Relaxed structures: MoSiC2

One point defect at a time was put into MoSiC2: Si-on-C antisite; Si-on-Mo antisite; Si vacancy. The perfect cell has 32 atoms. Its lattice was held, and the atoms relaxed.

A neutral Si-on-C antisite in MoSiC2 (P-4m2), 32-atom cell, relaxed in PBEsol (VASP):
{"group": "Fmm2", "cell": {"a": 12.476, "b": 12.476, "c": 9.557}, "sites": [["C", "4a", 0, 0, 0.4993], ["C", "8b", 0.25, 0.25, 0.0078], ["C", "8c", 0, 0.2472, 0.5237], ["C", "8d", 0.2448, 0, 0.5191], ["C", "16e", 0.1285, 0.1223, 0.7319], ["C", "16e", 0.1337, 0.1322, 0.2483], ["Mo", "8c", 0, 0.137, 0.3651], ["Mo", "8c", 0, 0.156, 0.8479], ["Mo", "16e", 0.2426, 0.1185, 0.8771], ["Si", "4a", 0, 0, 0.0022], ["Si", "8d", 0.116, 0, 0.6183], ["Si", "8d", 0.1499, 0, 0.1563], ["Si", "16e", 0.127, 0.2497, 0.6234]]}

A neutral Si-on-Mo antisite in MoSiC2 (P-4m2), 32-atom cell, relaxed in PBEsol (VASP):
{"group": "I-42m", "cell": {"a": 8.822, "c": 9.557}, "sites": [["C", "8i", 0.1204, 0.1204, 0.625], ["C", "8i", 0.1239, 0.1239, 0.1399], ["C", "16j", 0.1235, 0.3708, 0.8628], ["Mo", "2a", 0, 0, 0], ["Mo", "4c", 0, 0.5, 0], ["Mo", "8i", 0.2454, 0.2454, 0.0008], ["Si", "2b", 0, 0, 0.5], ["Si", "16j", 0.0018, 0.2482, 0.7445]]}

A neutral Si vacancy in MoSiC2 (P-4m2), 32-atom cell, relaxed in PBEsol (VASP):
{"group": "I-42m", "cell": {"a": 8.822, "c": 9.557}, "sites": [["C", "8i", 0.1215, 0.1215, 0.6086], ["C", "8i", 0.1509, 0.1509, 0.1364], ["C", "16j", 0.1153, 0.369, 0.3845], ["Mo", "16j", 0.0128, 0.2445, 0.7599], ["Si", "2b", 0, 0, 0.5], ["Si", "4c", 0, 0.5, 0], ["Si", "8i", 0.2435, 0.2435, 0.4954]]}
